Tetragonal Ti4SiGe3Te4 from first principles

Ti4SiGe3Te4 was built from HfGeTe (P4/nmm) by replacing Hf by Ti, then replacing 25% of the Ge by Si in an ordered pattern.

Structure relaxed by PBEsol in our DFT code. Relaxed separately: the machine-learned potential MACE-MPA-0 and vdW-DF3-opt2 (Quantum ESPRESSO).

Computing times, on virtual CPUs of a shared AMD EPYC server
Method | k-points | One run
PBEsol (our DFT code) | 6×6×6 | 76 s on 1 CPU
vdW-DF3-opt2 (Quantum ESPRESSO) | 6×6×6 | not given
HSE06 (VASP) | 6×6×6 | not given
MACE-MPA-0 | n/a | under 1 s on 1 CPU
One run is the wall time to compute the 12-atom cell from scratch, at fixed geometry with those k-points, plus any analysis of its bands, orbitals and charges, which differs between methods. HSE06 (VASP) takes its exact exchange from every second k-point along each axis.

vdW-DF3-opt2 is a nonlocal van der Waals functional of the third generation, whose exchange and kernel were fitted together to molecular dimers.

Tetragonal, I-42m (No. 121), with a = 5.175 Å, c = 16.840 Å
Si 2a (0, 0, 0)
Ge 2b (0, 0, 1/2), 4c (0, 1/2, 0)
Te 8i (0.251, 0.251, 0.1832)
Ti 8i (0.253, 0.253, 0.3812)

Property | Method and value
Formation energy (eV/atom) | PBEsol gives −0.654, MACE-MPA-0 gives −0.584, vdW-DF3-opt2 gives −0.608
Volume per atom (Å³) | PBEsol gives 18.79, MACE-MPA-0 gives 19.18, vdW-DF3-opt2 gives 20.34
Bulk modulus (GPa) | MACE-MPA-0 gives 81

It has no band gap in PBEsol. It has none in HSE06 either. r2SCAN in our DFT code has no result, as it relaxes the crystal to another structure. The hybrid HSE06 in our DFT code has no result, as it relaxes the crystal to another structure.

At 0 K, PBEsol finds almost no stiffness against one strain. Its PBEsol energy of mixing from TiGeTe and TiSiTe in the P4/nmm structure is +7 meV/atom.